Relaxed structures: Ba2HfSnTe6

In Ba2HfSnTe6 at 3 GPa, every Ba atom was replaced by Ca, Sr or Pb. Each began in the structure of Ba2HfSnTe6, and the atoms and the lattice relaxed at 3 GPa within its symmetry.

Ba2HfSnTe6 (P-3m1), at 3 GPa, relaxed in PBE (GPAW):
{"group": "P-3m1", "cell": {"a": 7.632, "c": 6.44}, "sites": [["Ba", "2d", "1/3", "2/3", 0.7625], ["Hf", "1b", 0, 0, 0.5], ["Sn", "1a", 0, 0, 0], ["Te", "6i", 0.1832, 0.3664, 0.2526]]}

Ca2HfSnTe6 (P-3m1), at 3 GPa, relaxed in PBE (GPAW):
{"group": "P-3m1", "cell": {"a": 7.775, "c": 5.742}, "sites": [["Ca", "2d", "1/3", "2/3", 0.7648], ["Hf", "1b", 0, 0, 0.5], ["Sn", "1a", 0, 0, 0], ["Te", "6i", 0.1912, 0.3825, 0.2576]]}

Sr2HfSnTe6 (P-3m1), at 3 GPa, relaxed in PBE (GPAW):
{"group": "P-3m1", "cell": {"a": 7.659, "c": 6.163}, "sites": [["Hf", "1b", 0, 0, 0.5], ["Sn", "1a", 0, 0, 0], ["Sr", "2d", "1/3", "2/3", 0.7663], ["Te", "6i", 0.1863, 0.3726, 0.2526]]}

Pb2HfSnTe6 (P-3m1), at 3 GPa, relaxed in PBE (GPAW) (doubtful):
{"group": "P-3m1", "cell": {"a": 7.73, "c": 5.845}, "sites": [["Hf", "1b", 0, 0, 0.5], ["Pb", "2d", "1/3", "2/3", 0.7652], ["Sn", "1a", 0, 0, 0], ["Te", "6i", 0.1902, 0.3803, 0.2615]]}
